CsH3Cu2S2O10 (C2/m)

This crystal was built from KH3Cu2S2O10 (C2/m) by replacing K by Cs.

Method
r2SCAN: meta-GGA DFT (VASP), gave the structure
HSE06: hybrid DFT (VASP), at the r2SCAN geometry
SevenNet-0: machine-learned potential, relaxed for itself

Computing times, on virtual CPUs of a shared Intel Xeon server
Method | k-points | One run
r2SCAN (VASP) | 4×4×3 | not given
r2SCAN (GPAW) | 4×4×3 | 6.6 min on 6 CPUs
B3PW91 (VASP) | 2×2×2 | not given
HSE06 (VASP) | 2×2×2 | not given
SevenNet-0 | n/a | under 1 s on 1 CPU
One run is the wall time to compute the 18-atom cell from scratch, at fixed geometry with those k-points, plus any analysis of its bands, orbitals and charges, which differs between methods.

The formation energy's elemental references include the S8 molecule. A review of the runs doubts the band gap from B3PW91 (VASP) and HSE06 (VASP), as the k-points may have missed a band edge, or a crossing of bands.

Structure
The crystal is monoclinic (C2/m). Its primitive cell in POSCAR format:
CsH3Cu2S2O10
1.0
4.479 -3.1387 0.0924
4.479 3.1387 0.0924
-3.57 0 7.9594
H O S Cs Cu
3 10 2 1 2
Direct
0 0 0.5
0.1805 0.1805 0.6791
0.8195 0.8195 0.3209
0.1468 0.1468 0.5588
0.8532 0.8532 0.4412
0.3632 0.3632 0.0752
0.6368 0.6368 0.9248
0.3345 0.3345 0.3399
0.6655 0.6655 0.6601
0.7478 0.3576 0.304
0.2522 0.6424 0.696
0.6424 0.2522 0.696
0.3576 0.7478 0.304
0.447 0.447 0.2544
0.553 0.553 0.7456
0 0 0
0 0.5 0.5
0.5 0 0.5

Cu has 4 O at 1.95 to 1.99 Å.

Properties
Property | r2SCAN | HSE06 | SevenNet-0
Band gap (eV) | 0.00 | 0.18 | n/a
Formation energy (eV/atom) | −1.317 | n/a | −1.240
Volume per atom (Å³) | 12.55 | n/a | 13.62
Bulk modulus (GPa) | n/a | n/a | 20

It has no band gap in r2SCAN. The hybrid B3PW91 in the program VASP disagrees on the band gap, giving 0.94 eV. PBEsol+DMFT in the program w2dynamics has no result, as its Monte Carlo chains kept copper's hole in too low an orbital.

Stability
At 0 K, SevenNet-0 finds it unstable, with imaginary vibration at the zone centre (down to 112i cm⁻¹).